Relaxed structures: Cd2HgMgS4

In Cd2HgMgS4, every S atom was replaced by Se or Te. Each began in the structure of Cd2HgMgS4, and the atoms and the lattice relaxed within its symmetry.

Cd2HgMgS4 (Pmm2), relaxed in LDA (GPAW):
{"group": "Pmm2", "cell": {"a": 4.061, "b": 8.077, "c": 5.721}, "sites": [["Cd", "2g", 0, 0.2449, 0.0006], ["Hg", "1d", 0.5, 0.5, 0.4973], ["Mg", "1c", 0.5, 0, 0.5038], ["S", "1a", 0, 0, 0.7353], ["S", "1b", 0, 0.5, 0.7585], ["S", "2h", 0.5, 0.2411, 0.2519]]}

Cd2HgMgS4 (Pmm2), relaxed in MS-B86bl (VASP):
{"group": "Pmm2", "cell": {"a": 4.17, "b": 8.301, "c": 5.873}, "sites": [["Cd", "2g", 0, 0.2449, 0.0003], ["Hg", "1d", 0.5, 0.5, 0.4972], ["Mg", "1c", 0.5, 0, 0.5039], ["S", "1a", 0, 0, 0.7329], ["S", "1b", 0, 0.5, 0.756], ["S", "2h", 0.5, 0.2408, 0.2547]]}

Cd2HgMgS4 (Pmm2), relaxed in r2SCAN+D3(BJ)+SOC (our DFT code):
{"group": "Pmm2", "cell": {"a": 4.107, "b": 8.183, "c": 5.797}, "sites": [["Cd", "2g", 0, 0.245, 0.0005], ["Hg", "1d", 0.5, 0.5, 0.4958], ["Mg", "1c", 0.5, 0, 0.5045], ["S", "1a", 0, 0, 0.7326], ["S", "1b", 0, 0.5, 0.7561], ["S", "2h", 0.5, 0.2403, 0.2551]]}

Cd2HgMgS4 (Pmm2), relaxed in HISS (our DFT code):
{"group": "Pmm2", "cell": {"a": 4.112, "b": 8.193, "c": 5.808}, "sites": [["Cd", "2g", 0, 0.2453, 0.0004], ["Hg", "1d", 0.5, 0.5, 0.4969], ["Mg", "1c", 0.5, 0, 0.5034], ["S", "1a", 0, 0, 0.7342], ["S", "1b", 0, 0.5, 0.7555], ["S", "2h", 0.5, 0.2415, 0.2546]]}

Cd2HgMgSe4 (Pmm2), relaxed in HSE06 (our DFT code):
{"group": "Pmm2", "cell": {"a": 4.325, "b": 8.617, "c": 6.1}, "sites": [["Cd", "2g", 0, 0.2458, 0.0004], ["Hg", "1d", 0.5, 0.5, 0.4978], ["Mg", "1c", 0.5, 0, 0.5033], ["Se", "1a", 0, 0, 0.7359], ["Se", "1b", 0, 0.5, 0.7549], ["Se", "2h", 0.5, 0.2424, 0.2536]]}

Cd2HgMgSe4 (Pmm2), relaxed in MS-B86bl (VASP):
{"group": "Pmm2", "cell": {"a": 4.354, "b": 8.669, "c": 6.14}, "sites": [["Cd", "2g", 0, 0.2457, 0.0003], ["Hg", "1d", 0.5, 0.5, 0.4991], ["Mg", "1c", 0.5, 0, 0.503], ["Se", "1a", 0, 0, 0.7363], ["Se", "1b", 0, 0.5, 0.7543], ["Se", "2h", 0.5, 0.2433, 0.2533]]}

Cd2HgMgSe4 (Pmm2), relaxed in r2SCAN+D3(BJ)+SOC (our DFT code):
{"group": "Pmm2", "cell": {"a": 4.294, "b": 8.55, "c": 6.055}, "sites": [["Cd", "2g", 0, 0.2458, 0.0005], ["Hg", "1d", 0.5, 0.5, 0.4969], ["Mg", "1c", 0.5, 0, 0.5044], ["Se", "1a", 0, 0, 0.7353], ["Se", "1b", 0, 0.5, 0.7547], ["Se", "2h", 0.5, 0.2418, 0.2538]]}

Cd2HgMgTe4 (Pmm2), relaxed in PBEsol (our DFT code):
{"group": "Pmm2", "cell": {"a": 4.594, "b": 9.158, "c": 6.473}, "sites": [["Cd", "2g", 0, 0.2489, 0.0003], ["Hg", "1d", 0.5, 0.5, 0.4996], ["Mg", "1c", 0.5, 0, 0.5022], ["Te", "1a", 0, 0, 0.7454], ["Te", "1b", 0, 0.5, 0.7515], ["Te", "2h", 0.5, 0.2474, 0.2503]]}

Cd2HgMgTe4 (Pmm2), relaxed in r2SCAN (our DFT code):
{"group": "Pmm2", "cell": {"a": 4.632, "b": 9.235, "c": 6.532}, "sites": [["Cd", "2g", 0, 0.2483, 0.0003], ["Hg", "1d", 0.5, 0.5, 0.499], ["Mg", "1c", 0.5, 0, 0.5026], ["Te", "1a", 0, 0, 0.7427], ["Te", "1b", 0, 0.5, 0.752], ["Te", "2h", 0.5, 0.246, 0.2514]]}

Cd2HgMgTe4 (Pmm2), relaxed in LDA (GPAW):
{"group": "Pmm2", "cell": {"a": 4.529, "b": 9.028, "c": 6.382}, "sites": [["Cd", "2g", 0, 0.2491, 0.0003], ["Hg", "1d", 0.5, 0.5, 0.4995], ["Mg", "1c", 0.5, 0, 0.5023], ["Te", "1a", 0, 0, 0.7466], ["Te", "1b", 0, 0.5, 0.7526], ["Te", "2h", 0.5, 0.2474, 0.2492]]}

Cd2HgMgTe4 (Pmm2), relaxed in MS-B86bl (VASP):
{"group": "Pmm2", "cell": {"a": 4.648, "b": 9.263, "c": 6.559}, "sites": [["Cd", "2g", 0, 0.2494, 0.0004], ["Hg", "1d", 0.5, 0.5, 0.5005], ["Mg", "1c", 0.5, 0, 0.5016], ["Te", "1a", 0, 0, 0.7456], ["Te", "1b", 0, 0.5, 0.7492], ["Te", "2h", 0.5, 0.2488, 0.2511]]}

Cd2HgMgTe4 (Pmm2), relaxed in r2SCAN+D3(BJ)+SOC (our DFT code):
{"group": "Pmm2", "cell": {"a": 4.601, "b": 9.169, "c": 6.486}, "sites": [["Cd", "2g", 0, 0.2486, 0.0004], ["Hg", "1d", 0.5, 0.5, 0.4991], ["Mg", "1c", 0.5, 0, 0.5028], ["Te", "1a", 0, 0, 0.7426], ["Te", "1b", 0, 0.5, 0.7507], ["Te", "2h", 0.5, 0.2465, 0.252]]}

Cd2HgMgTe4 (Pmm2), relaxed in HISS (our DFT code):
{"group": "Pmm2", "cell": {"a": 4.606, "b": 9.186, "c": 6.506}, "sites": [["Cd", "2g", 0, 0.2491, 0.0003], ["Hg", "1d", 0.5, 0.5, 0.499], ["Mg", "1c", 0.5, 0, 0.5024], ["Te", "1a", 0, 0, 0.7447], ["Te", "1b", 0, 0.5, 0.75], ["Te", "2h", 0.5, 0.2473, 0.2517]]}

Cd2HgMgSe4 (Pmm2), held on the lattice of Cd2HgMgS4, relaxed in HSE06 (our DFT code):
{"group": "Pmm2", "cell": {"a": 4.135, "b": 8.241, "c": 5.835}, "sites": [["Cd", "2g", 0, 0.2444, 0.0004], ["Hg", "1d", 0.5, 0.5, 0.4948], ["Mg", "1c", 0.5, 0, 0.506], ["Se", "1a", 0, 0, 0.7321], ["Se", "1b", 0, 0.5, 0.7566], ["Se", "2h", 0.5, 0.2397, 0.2548]]}

Cd2HgMgSe4 (Pmm2), held on the lattice of Cd2HgMgS4, relaxed in PBEsol (our DFT code):
{"group": "Pmm2", "cell": {"a": 4.107, "b": 8.17, "c": 5.788}, "sites": [["Cd", "2g", 0, 0.2445, 0.0007], ["Hg", "1d", 0.5, 0.5, 0.4954], ["Mg", "1c", 0.5, 0, 0.5063], ["Se", "1a", 0, 0, 0.7331], ["Se", "1b", 0, 0.5, 0.7573], ["Se", "2h", 0.5, 0.24, 0.2533]]}

Cd2HgMgSe4 (Pmm2), held on the lattice of Cd2HgMgS4, relaxed in r2SCAN (our DFT code):
{"group": "Pmm2", "cell": {"a": 4.132, "b": 8.238, "c": 5.833}, "sites": [["Cd", "2g", 0, 0.2444, 0.0004], ["Hg", "1d", 0.5, 0.5, 0.4932], ["Mg", "1c", 0.5, 0, 0.5072], ["Se", "1a", 0, 0, 0.732], ["Se", "1b", 0, 0.5, 0.7574], ["Se", "2h", 0.5, 0.2386, 0.2547]]}

Cd2HgMgSe4 (Pmm2), held on the lattice of Cd2HgMgS4, relaxed in MS-B86bl (VASP):
{"group": "Pmm2", "cell": {"a": 4.17, "b": 8.301, "c": 5.873}, "sites": [["Cd", "2g", 0, 0.2444, 0.0004], ["Hg", "1d", 0.5, 0.5, 0.4974], ["Mg", "1c", 0.5, 0, 0.5046], ["Se", "1a", 0, 0, 0.7326], ["Se", "1b", 0, 0.5, 0.7563], ["Se", "2h", 0.5, 0.2414, 0.2542]]}

Cd2HgMgSe4 (Pmm2), held on the lattice of Cd2HgMgS4, relaxed in r2SCAN+D3(BJ)+SOC (our DFT code):
{"group": "Pmm2", "cell": {"a": 4.107, "b": 8.183, "c": 5.797}, "sites": [["Cd", "2g", 0, 0.2447, 0.0005], ["Hg", "1d", 0.5, 0.5, 0.493], ["Mg", "1c", 0.5, 0, 0.5077], ["Se", "1a", 0, 0, 0.7319], ["Se", "1b", 0, 0.5, 0.756], ["Se", "2h", 0.5, 0.2387, 0.2552]]}
